Computed properties of Fe2P2S3Se3 (Cm)

The starting structure is that of MnPS3 (C2/m), with half of the S replaced by Se and Mn replaced by Fe in one ordered arrangement.

How was it computed?
We optimised the atoms and lattice with plane-wave rVV10 in the DFT code, keeping the symmetry. We then ran the hybrid HSE06 on the result.

Computing times, on virtual CPUs of a shared Intel Xeon (Granite Rapids) server
Method | k-points | One run
rVV10 | 6×6×5 | 82 s on 12 CPUs
HSE06 | 3×3×3 | 59 min on 2 CPUs
One run is the wall time to compute the 10-atom cell from scratch, at fixed geometry with those k-points, plus any analysis of its bands, orbitals and charges, which differs between methods.

The density of states is a broadened average over interpolated bands, and can be 20% or more from the value at the Fermi level itself. The formation energy's elemental references include orthorhombic P and the S8 molecule. Bulk Fe2P2S3Se3 was computed with parallel spins. At its relaxed geometry under rVV10, the lower of two antiparallel starts ends within 15 meV per magnetic atom, so the true order is left open. The geometry comes from the rVV10 functional, which tends to make lattice constants too large, by up to about 3%.

Where are the atoms?
The crystal is monoclinic (Cm). Its primitive cell in fractional coordinates:
a, b, c = 6.131, 6.131, 6.824 Å; α, β, γ = 98.61°, 98.61°, 120.11°
P 0.066 0.066 0.1691
P 0.9544 0.9544 0.8262
S 0.4151 0.0823 0.2413
S 0.2642 0.2642 0.7645
S 0.0823 0.4151 0.2413
Fe 0.3267 0.6691 0.0077
Fe 0.6691 0.3267 0.0077
Se 0.9151 0.566 0.7431
Se 0.7412 0.7412 0.2561
Se 0.566 0.9151 0.7431

What does the calculation predict?
Property | rVV10 | HSE06
Formation energy (eV/atom) | −0.190 | n/a
Spin moment per atom (μB) | 0.74 | 0.80
Volume per atom (Å³) | 21.17 | n/a
Density of states at E_F (states/eV per atom) | 0.64 | n/a

It has no band gap in rVV10, and the states at the Fermi level are mainly Fe d.